Relaxed structures: Ta2O5

In Ta2O5, one Ta atom in 8 was replaced by Ti or Nb. All runs used one cell of 28 atoms, in which the atoms and the lattice relaxed.

Ti substituting for Ta in Ta2O5 (Cmmm), 1 in 8, spin-polarized, relaxed in PBEsol (VASP):
28
Lattice="0 -7.731 0.0081 1.9725 -3.8723 6.4653 -7.6803 3.8654 0.0536" pbc="T T T"
O -0.951 -0.012 0.843
O -4.805 -3.883 0.89
O -0.955 -3.872 0.867
O -4.793 -0.016 0.876
O -2.872 -5.826 1.315
Ta -2.858 -3.912 1.326
O -6.711 -1.956 1.332
O -2.877 -1.956 1.319
O -6.708 1.911 1.346
Ta -6.728 -0.036 1.357
Ta -2.876 -0.047 1.351
Ta -6.708 -3.9 1.45
O -2.871 -3.883 3.244
O 0.977 -7.732 3.261
O -6.693 -0.021 3.271
O -2.848 -0.013 3.252
Ti 0.996 -7.603 5.128
Ta -2.872 -3.87 5.133
Ta 1.009 -3.76 5.119
O 1.001 -9.638 5.172
Ta -2.82 -7.735 5.159
O -2.837 -5.808 5.223
O 0.998 -5.818 5.177
O -2.825 -1.944 5.215
O -0.919 -3.883 5.633
O -4.751 -7.748 5.66
O -0.915 -7.737 5.65
O -4.759 -3.868 5.666
